Relaxed structures: Ca4Sn2TeSe5

In Ca4Sn2TeSe5, every Ca atom was replaced by Zn or Sr. Each began in the structure of Ca4Sn2TeSe5, and the atoms and the lattice relaxed within its symmetry.

Ca4Sn2TeSe5 (C2/m), relaxed in r2SCAN:
{"group": "C2/m", "cell": {"a": 22.324, "b": 4.278, "c": 7.428, "beta": 109.4}, "sites": [["Ca", "4i", 0.0835, 0.5, 0.2397], ["Ca", "4i", 0.0874, 0, 0.7648], ["Se", "2a", 0, 0, 0], ["Se", "4i", 0.1643, 0, 0.4942], ["Se", "4i", 0.166, 0.5, 0.0025], ["Sn", "4i", 0.2494, 0.5, 0.7417], ["Te", "2d", 0, 0.5, 0.5]]}

Ca4Sn2TeSe5 (C2/m), relaxed in PBEsol:
{"group": "C2/m", "cell": {"a": 22.081, "b": 4.226, "c": 7.336, "beta": 109.36}, "sites": [["Ca", "4i", 0.0835, 0.5, 0.2394], ["Ca", "4i", 0.0873, 0, 0.7649], ["Se", "2a", 0, 0, 0], ["Se", "4i", 0.1636, 0, 0.4944], ["Se", "4i", 0.1666, 0.5, 0.0025], ["Sn", "4i", 0.2487, 0.5, 0.7415], ["Te", "2d", 0, 0.5, 0.5]]}

Zn4Sn2TeSe5 (C2/m), unstable to distortion according to a learned potential, relaxed in PBEsol:
{"group": "C2/m", "cell": {"a": 20.45, "b": 3.93, "c": 6.806, "beta": 109.4}, "sites": [["Se", "2a", 0, 0, 0], ["Se", "4i", 0.1531, 0.5, 0.99], ["Se", "4i", 0.1552, 0, 0.4853], ["Sn", "4i", 0.2482, 0.5, 0.7418], ["Te", "2d", 0, 0.5, 0.5], ["Zn", "4i", 0.0778, 0.5, 0.2303], ["Zn", "4i", 0.0818, 0, 0.7641]]}

Zn4Sn2TeSe5 (C2/m), unstable to distortion according to a learned potential, relaxed in HSE06:
{"group": "C2/m", "cell": {"a": 20.781, "b": 3.983, "c": 6.882, "beta": 109.21}, "sites": [["Se", "2a", 0, 0, 0], ["Se", "4i", 0.1514, 0.5, 0.9904], ["Se", "4i", 0.1575, 0, 0.4875], ["Sn", "4i", 0.2482, 0.5, 0.7402], ["Te", "2d", 0, 0.5, 0.5], ["Zn", "4i", 0.0774, 0.5, 0.2276], ["Zn", "4i", 0.0822, 0, 0.7695]]}

Sr4Sn2TeSe5 (C2/m), relaxed in PBEsol:
{"group": "C2/m", "cell": {"a": 22.777, "b": 4.388, "c": 7.618, "beta": 109.52}, "sites": [["Se", "2a", 0, 0, 0], ["Se", "4i", 0.1693, 0, 0.4987], ["Se", "4i", 0.1725, 0.5, 0.0096], ["Sn", "4i", 0.2496, 0.5, 0.7415], ["Sr", "4i", 0.0861, 0.5, 0.243], ["Sr", "4i", 0.0906, 0, 0.7666], ["Te", "2d", 0, 0.5, 0.5]]}

Sr4Sn2TeSe5 (C2/m), relaxed in HSE06:
{"group": "C2/m", "cell": {"a": 23.04, "b": 4.439, "c": 7.744, "beta": 109.55}, "sites": [["Se", "2d", 0, 0.5, 0.5], ["Se", "4i", 0.1699, 0.5, 0.346], ["Se", "4i", 0.1715, 0, 0.8278], ["Sn", "4i", 0.2463, 0.5, 0.7318], ["Sr", "4i", 0.0853, 0, 0.4278], ["Sr", "4i", 0.0911, 0.5, 0.9146], ["Te", "2a", 0, 0, 0]]}

Sr4Sn2TeSe5 (C2/m), held on the lattice of Ca4Sn2TeSe5, relaxed in r2SCAN:
{"group": "C2/m", "cell": {"a": 22.324, "b": 4.278, "c": 7.429, "beta": 109.42}, "sites": [["Se", "2a", 0, 0, 0], ["Se", "4i", 0.1685, 0, 0.4986], ["Se", "4i", 0.1732, 0.5, 0.0095], ["Sn", "4i", 0.2487, 0.5, 0.7413], ["Sr", "4i", 0.0862, 0.5, 0.2426], ["Sr", "4i", 0.0906, 0, 0.7669], ["Te", "2d", 0, 0.5, 0.5]]}

Sr4Sn2TeSe5 (C2/m), held on the lattice of Ca4Sn2TeSe5, relaxed in PBEsol:
{"group": "C2/m", "cell": {"a": 22.08, "b": 4.226, "c": 7.335, "beta": 109.36}, "sites": [["Se", "2a", 0, 0, 0], ["Se", "4i", 0.1679, 0, 0.4984], ["Se", "4i", 0.1734, 0.5, 0.0093], ["Sn", "4i", 0.2484, 0.5, 0.7409], ["Sr", "4i", 0.0861, 0.5, 0.2421], ["Sr", "4i", 0.0904, 0, 0.7671], ["Te", "2d", 0, 0.5, 0.5]]}

Sr4Sn2TeSe5 (C2/m), held on the lattice of Ca4Sn2TeSe5, relaxed in HSE06:
{"group": "C2/m", "cell": {"a": 22.326, "b": 4.28, "c": 7.435, "beta": 109.43}, "sites": [["Se", "2a", 0, 0, 0], ["Se", "4i", 0.1687, 0, 0.4987], ["Se", "4i", 0.1732, 0.5, 0.0095], ["Sn", "4i", 0.2488, 0.5, 0.7414], ["Sr", "4i", 0.0861, 0.5, 0.2426], ["Sr", "4i", 0.0905, 0, 0.7668], ["Te", "2d", 0, 0.5, 0.5]]}
